Crystal record: Pt5Al (P4/mmm)

The starting structure is a calculated one from the Alexandria database (agm003195657).

Method
Structure relaxed by r2SCAN in our DFT code. Relaxed separately: the hybrid HSE06 (our DFT code).

Computing times, on virtual CPUs of a shared AMD EPYC server
Method | k-points | One run
r2SCAN (our DFT code) | 13×13×3 | 37 s on 1 CPU
LAK (VASP) | 13×13×3 | not given
MS1 (VASP) | 13×13×3 | not given
HSE06 (our DFT code) | 11×11×3 | 36 s on 4 CPUs
One run is the wall time to compute the 6-atom cell from scratch, at fixed geometry with those k-points, plus any analysis of its bands, orbitals and charges, which differs between methods.

The plasma energy is the unscreened one, from the bands' slopes on the Fermi surface, which was sampled on a fine grid of its own, and not on the k-mesh. It is not the plasmon's energy, which is shifted by transitions between bands. Among metals that have been measured, Drude fits to optical data mostly come within 10% of such values for simple and noble metals. They are up to about 40% lower for transition metals and their compounds, and lower still for strongly correlated ones. The mean over directions is a root mean square. Spin-orbit coupling can matter with Pt: in tests on metals with 5d elements, it lowered the plasma energy by 5% typically and 17% at most. The resistivity is only the part that phonons cause in a perfect, ordered crystal, by the Boltzmann equation with harmonic phonons and no thermal expansion. In tests, half of 74 compounds measured 1.1 to 2 times r2SCAN's value, or 1.2 to 2.1 times PBEsol's, in part from their defects. A quarter measured more, carbides often several times as much, and a few about a third less than was computed. Spin-orbit coupling is left out, and can matter with Pt: in tests with Ta, W, Re, Ir and Pt, leaving it out put the resistivity 4 to 36% low. The mean over directions is the inverse of the mean conductivity, and is near a polycrystal's value. HSE06 tends to make a metal's bands too wide and its moments too large, so a GGA is often nearer to measurement.

Structure
data_Pt5Al
_symmetry_space_group_name_H-M 'P4/mmm'
_symmetry_Int_Tables_number 123
_cell_length_a 2.795
_cell_length_b 2.795
_cell_length_c 11.468
_cell_angle_alpha 90
_cell_angle_beta 90
_cell_angle_gamma 90
loop_
_atom_site_label
_atom_site_fract_x
_atom_site_fract_y
_atom_site_fract_z
Al1 0.5 0.5 0.5
Pt1 0 0 0
Pt2 0 0 0.3533
Pt3 0.5 0.5 0.1711

Properties
Method | Formation energy (eV/atom) | Volume per atom (Å³) | Resistivity from phonons at 300 K (mean over directions), in μΩ cm | Drude plasma energy (mean over directions), in eV
r2SCAN | −0.417 | 14.93 | 17.0 | 6.28
HSE06 | −0.485 | 14.80 | n/a | n/a

It has no band gap in r2SCAN, and the states at the Fermi level are mainly Pt d. It has none in HSE06 either.

Stability
At 0 K, r2SCAN finds no imaginary vibration in a supercell of 300 atoms.